Relaxed structures: Co2Pd3

Films of Co2Pd3 with (10-11) faces were cut to different thicknesses. Each has the bulk's composition, and bare surfaces. Indices refer to the conventional cell of the ordered crystal (R-3m). On the cubic axes of the simpler crystal in which Co and Pd aren't told apart, (10-11) is of the type {733}. The in-plane lattice was held at the bulk's, and all atoms relaxed.

Co2Pd3 (R-3m), spin-polarized, relaxed in PBEsol:
{"group": "R-3m", "cell": {"a": 2.659, "c": 32.104}, "sites": [["Co", "6c", 0, 0, 0.1955], ["Pd", "3a", 0, 0, 0], ["Pd", "6c", 0, 0, 0.4058]]}

The (10-11) surface of Co2Pd3 (R-3m), 4.6 Å film, spin-polarized, relaxed in r2SCAN:
10
Lattice="2.6933 0 0 -1.3467 10.7779 0 0 0 17.1605" pbc="T T F"
Pd 1.347 8.393 6.588
Pd 0 10.597 7.398
Co 0 4.509 7.451
Co 1.347 6.364 7.843
Pd 0 2.061 8.09
Pd 0 8.22 9.07
Co 1.347 3.918 9.317
Co 0 5.773 9.71
Pd 1.347 10.462 9.763
Pd 1.347 1.888 10.573

The (10-11) surface of Co2Pd3 (R-3m), 4.6 Å film, spin-polarized, relaxed in PBEsol:
10
Lattice="2.6586 0 0 -1.3293 10.7288 0 0 0 17.1605" pbc="T T F"
Pd 1.329 8.443 6.501
Pd 0 10.585 7.392
Co 0 4.456 7.602
Co 1.329 6.382 7.708
Pd 0 2.024 8.207
Pd 0 8.211 8.954
Co 1.329 3.852 9.452
Co 0 5.779 9.559
Pd 1.329 10.379 9.768
Pd 1.329 1.792 10.659

The (10-11) surface of Co2Pd3 (R-3m), 6.9 Å film, spin-polarized, relaxed in r2SCAN:
15
Lattice="2.6933 0 0 -1.3467 10.7779 0 0 0 19.4571" pbc="T T F"
Pd 1.347 8.404 6.444
Pd 0 10.687 7.334
Co 0 4.543 7.608
Co 1.347 6.374 7.863
Pd 0 2.129 8.214
Pd 0 8.3 8.824
Co 1.347 4.066 9.524
Pd 1.347 10.447 9.729
Co 0 6.05 9.933
Pd 1.347 1.817 10.633
Pd 1.347 7.987 11.243
Co 0 3.742 11.594
Co 1.347 5.573 11.849
Pd 0 10.207 12.123
Pd 0 1.712 13.013

The (10-11) surface of Co2Pd3 (R-3m), 6.9 Å film, spin-polarized, relaxed in PBEsol:
15
Lattice="2.6586 0 0 -1.3293 10.7288 0 0 0 19.4571" pbc="T T F"
Pd 1.329 8.233 6.59
Co 0 4.424 7.359
Pd 0 10.522 7.361
Pd 0 2.066 8.102
Co 1.329 6.199 8.067
Pd 0 8.193 8.943
Co 1.329 4.101 9.292
Pd 1.329 10.399 9.729
Co 0 5.969 10.165
Pd 1.329 1.877 10.514
Co 0 3.871 11.39
Pd 1.329 8.004 11.355
Co 1.329 5.646 12.098
Pd 0 10.276 12.096
Pd 0 1.837 12.867

The (10-11) surface of Co2Pd3 (R-3m), 9.2 Å film, spin-polarized, relaxed in r2SCAN:
20
Lattice="2.6933 0 0 -1.3467 10.7779 0 0 0 21.7536" pbc="T T F"
Pd 1.347 8.24 6.513
Pd 0 10.59 7.309
Co 0 4.5 7.418
Pd 0 2.095 8.126
Co 1.347 6.246 8.151
Pd 0 8.257 8.848
Co 1.347 4.085 9.331
Pd 1.347 10.49 9.705
Co 0 5.978 10.231
Pd 1.347 1.928 10.565
Pd 1.347 8.023 11.188
Co 0 3.973 11.523
Pd 0 10.239 12.048
Co 1.347 5.865 12.423
Pd 0 1.693 12.906
Co 1.347 3.705 13.603
Pd 0 7.855 13.628
Co 0 5.451 14.336
Pd 1.347 10.138 14.445
Pd 1.347 1.711 15.241

The (10-11) surface of Co2Pd3 (R-3m), 9.2 Å film, spin-polarized, relaxed in PBEsol:
20
Lattice="2.6586 0 0 -1.3293 10.7288 0 0 0 21.7536" pbc="T T F"
Pd 1.329 8.221 6.559
Pd 0 10.531 7.333
Co 0 4.423 7.404
Pd 0 2.069 8.14
Co 1.329 6.181 8.147
Pd 0 8.203 8.875
Co 1.329 4.094 9.346
Pd 1.329 10.433 9.708
Co 0 5.948 10.227
Pd 1.329 1.915 10.556
Pd 1.329 7.99 11.198
Co 0 3.958 11.526
Pd 0 10.202 12.046
Co 1.329 5.812 12.408
Pd 0 1.703 12.878
Co 1.329 3.724 13.607
Pd 0 7.836 13.613
Co 0 5.482 14.35
Pd 1.329 10.103 14.421
Pd 1.329 1.685 15.195
